Relaxed structures: Sc3GaO

In Sc3GaO, every O atom was replaced by C or N. Each began in the structure of Sc3GaO, and the atoms and the lattice relaxed within its symmetry.

Sc3GaO (P63/mmc), relaxed in SOGGA (VASP):
{"group": "P6_3/mmc", "cell": {"a": 6.077, "c": 5.042}, "sites": [["Ga", "2c", "1/3", "2/3", 0.25], ["O", "2a", 0, 0, 0], ["Sc", "6h", 0.1686, 0.3372, 0.75]]}

Sc3GaO (P63/mmc), relaxed in LDA (VASP):
{"group": "P6_3/mmc", "cell": {"a": 6.004, "c": 5.001}, "sites": [["Ga", "2c", "1/3", "2/3", 0.25], ["O", "2a", 0, 0, 0], ["Sc", "6h", 0.1688, 0.3375, 0.75]]}

Sc3GaO (P63/mmc), relaxed in r2SCAN+D3(BJ) (our DFT code):
{"group": "P6_3/mmc", "cell": {"a": 6.09, "c": 5.07}, "sites": [["Ga", "2c", "1/3", "2/3", 0.25], ["O", "2a", 0, 0, 0], ["Sc", "6h", 0.1692, 0.3384, 0.75]]}

Sc3GaO (P63/mmc), relaxed in HSE12s (our DFT code):
{"group": "P6_3/mmc", "cell": {"a": 6.139, "c": 5.115}, "sites": [["Ga", "2c", "1/3", "2/3", 0.25], ["O", "2a", 0, 0, 0], ["Sc", "6h", 0.1684, 0.3369, 0.75]]}

Sc3GaC (P63/mmc), relaxed in PBEsol (our DFT code):
{"group": "P6_3/mmc", "cell": {"a": 6.218, "c": 5.215}, "sites": [["C", "2a", 0, 0, 0], ["Ga", "2c", "1/3", "2/3", 0.25], ["Sc", "6h", 0.1642, 0.3284, 0.75]]}

Sc3GaC (P63/mmc), relaxed in SOGGA (VASP):
{"group": "P6_3/mmc", "cell": {"a": 6.217, "c": 5.197}, "sites": [["C", "2a", 0, 0, 0], ["Ga", "2c", "1/3", "2/3", 0.25], ["Sc", "6h", 0.1646, 0.3293, 0.75]]}

Sc3GaC (P63/mmc), relaxed in r2SCAN+D3(BJ) (our DFT code):
{"group": "P6_3/mmc", "cell": {"a": 6.23, "c": 5.257}, "sites": [["C", "2a", 0, 0, 0], ["Ga", "2c", "1/3", "2/3", 0.25], ["Sc", "6h", 0.1639, 0.3277, 0.75]]}

Sc3GaC (P63/mmc), relaxed in HSE06 (our DFT code):
{"group": "P6_3/mmc", "cell": {"a": 6.262, "c": 5.403}, "sites": [["C", "2a", 0, 0, 0], ["Ga", "2c", "1/3", "2/3", 0.25], ["Sc", "6h", 0.1598, 0.3197, 0.75]]}

Sc3GaC (P63/mmc), relaxed in HSE12s (our DFT code):
{"group": "P6_3/mmc", "cell": {"a": 6.27, "c": 5.417}, "sites": [["C", "2a", 0, 0, 0], ["Ga", "2c", "1/3", "2/3", 0.25], ["Sc", "6h", 0.1594, 0.3188, 0.75]]}

Sc3GaN (P63/mmc), relaxed in PBEsol (our DFT code):
{"group": "P6_3/mmc", "cell": {"a": 6.077, "c": 5.235}, "sites": [["Ga", "2c", "1/3", "2/3", 0.25], ["N", "2a", 0, 0, 0], ["Sc", "6h", 0.1625, 0.325, 0.75]]}

Sc3GaN (P63/mmc), relaxed in SOGGA (VASP):
{"group": "P6_3/mmc", "cell": {"a": 6.076, "c": 5.223}, "sites": [["Ga", "2c", "1/3", "2/3", 0.25], ["N", "2a", 0, 0, 0], ["Sc", "6h", 0.1628, 0.3256, 0.75]]}

Sc3GaN (P63/mmc), relaxed in LDA (VASP):
{"group": "P6_3/mmc", "cell": {"a": 6.008, "c": 5.185}, "sites": [["Ga", "2c", "1/3", "2/3", 0.25], ["N", "2a", 0, 0, 0], ["Sc", "6h", 0.1633, 0.3267, 0.75]]}

Sc3GaN (P63/mmc), relaxed in r2SCAN+D3(BJ) (our DFT code):
{"group": "P6_3/mmc", "cell": {"a": 6.09, "c": 5.253}, "sites": [["Ga", "2c", "1/3", "2/3", 0.25], ["N", "2a", 0, 0, 0], ["Sc", "6h", 0.163, 0.3259, 0.75]]}

Sc3GaN (P63/mmc), relaxed in HSE06 (our DFT code):
{"group": "P6_3/mmc", "cell": {"a": 6.141, "c": 5.289}, "sites": [["Ga", "2c", "1/3", "2/3", 0.25], ["N", "2a", 0, 0, 0], ["Sc", "6h", 0.1615, 0.3229, 0.75]]}

Sc3GaN (P63/mmc), relaxed in HSE12s (our DFT code):
{"group": "P6_3/mmc", "cell": {"a": 6.146, "c": 5.301}, "sites": [["Ga", "2c", "1/3", "2/3", 0.25], ["N", "2a", 0, 0, 0], ["Sc", "6h", 0.1612, 0.3224, 0.75]]}

Sc3GaC (P63/mmc), held on the lattice of Sc3GaO, relaxed in r2SCAN (our DFT code):
{"group": "P6_3/mmc", "cell": {"a": 6.126, "c": 5.101}, "sites": [["C", "2a", 0, 0, 0], ["Ga", "2c", "1/3", "2/3", 0.25], ["Sc", "6h", 0.1669, 0.3338, 0.75]]}

Sc3GaC (P63/mmc), held on the lattice of Sc3GaO, relaxed in PBEsol (our DFT code):
{"group": "P6_3/mmc", "cell": {"a": 6.076, "c": 5.05}, "sites": [["C", "2a", 0, 0, 0], ["Ga", "2c", "1/3", "2/3", 0.25], ["Sc", "6h", 0.1679, 0.3357, 0.75]]}

Sc3GaC (P63/mmc), held on the lattice of Sc3GaO, relaxed in SOGGA (VASP):
{"group": "P6_3/mmc", "cell": {"a": 6.077, "c": 5.042}, "sites": [["C", "2a", 0, 0, 0], ["Ga", "2c", "1/3", "2/3", 0.25], ["Sc", "6h", 0.1682, 0.3365, 0.75]]}

Sc3GaC (P63/mmc), held on the lattice of Sc3GaO, relaxed in r2SCAN+D3(BJ) (our DFT code):
{"group": "P6_3/mmc", "cell": {"a": 6.09, "c": 5.07}, "sites": [["C", "2a", 0, 0, 0], ["Ga", "2c", "1/3", "2/3", 0.25], ["Sc", "6h", 0.1677, 0.3354, 0.75]]}

Sc3GaC (P63/mmc), held on the lattice of Sc3GaO, relaxed in HSE06 (our DFT code):
{"group": "P6_3/mmc", "cell": {"a": 6.138, "c": 5.107}, "sites": [["C", "2a", 0, 0, 0], ["Ga", "2c", "1/3", "2/3", 0.25], ["Sc", "6h", 0.1656, 0.3313, 0.75]]}

Sc3GaC (P63/mmc), held on the lattice of Sc3GaO, relaxed in HSE12s (our DFT code):
{"group": "P6_3/mmc", "cell": {"a": 6.139, "c": 5.115}, "sites": [["C", "2a", 0, 0, 0], ["Ga", "2c", "1/3", "2/3", 0.25], ["Sc", "6h", 0.1653, 0.3306, 0.75]]}
